Ti3Rh2Pt2 (C2/m)

The starting structure is a calculated one from the Alexandria database (agm005557793).

How was it computed?
Structure relaxed by r2SCAN in our DFT code. Also run on that structure: the hybrid HSE06 (our DFT code). Relaxed separately: PBEsol (our DFT code) and the machine-learned potential PET-OMat-S.

Computing times, on virtual CPUs of a shared AMD EPYC server
Method | k-points | One run
r2SCAN (our DFT code) | 11×11×6 | 1.9 min on 1 CPU
r2SCAN (GPAW) | 11×11×6 | not given
PBEsol (our DFT code) | 11×11×6 | 74 s on 1 CPU
r2SCAN+SOC (our DFT code) | 11×11×6 | 2.9 min on 6 CPUs
HSE06 (our DFT code) | 10×10×6 | 2.2 min on 8 CPUs
PET-OMat-S | n/a | under 1 s on 1 CPU
One run is the wall time to compute the 7-atom cell from scratch, at fixed geometry with those k-points, plus any analysis of its bands, orbitals and charges, which differs between methods.

HSE06 tends to make a metal's bands too wide and its moments too large, so a GGA is often nearer to measurement. The density of states is a broadened average over interpolated bands, and can be 20% or more from the value at the Fermi level itself.

Where are the atoms?
{"space_group": "C2/m (No. 12)", "abc_angstrom": [8.532, 3.896, 6.538], "angles": [90, 104.22, 90], "sites": [["Ti", "2a", 0, 0, 0], ["Ti", "4i", 0.401, 0, 0.2917], ["Rh", "4i", 0.6962, 0, 0.1244], ["Pt", "4i", 0.1308, 0, 0.4134]]}

What is known of its stability?
At 0 K, PBEsol finds no imaginary vibration at the zone centre.

What does the calculation predict?
Formation energy (eV/atom): r2SCAN gives −0.904, PBEsol gives −0.842, PET-OMat-S gives −0.832
Volume per atom (Å³): r2SCAN gives 15.05, PBEsol gives 14.75, PET-OMat-S gives 15.32
Bulk modulus (GPa): PBEsol gives 217, PET-OMat-S gives 187
Density of states at E_F (states/eV per atom): r2SCAN gives 0.71, HSE06 gives 0.48, PBEsol gives 0.81
Shear modulus (GPa): PBEsol gives 73, PET-OMat-S gives 60
Debye temperature from elasticity (K): PBEsol gives 339, PET-OMat-S gives 308
Highest phonon at Γ (cm⁻¹): PBEsol gives 287, PET-OMat-S gives 267

It has no band gap in r2SCAN. It has none in HSE06 either.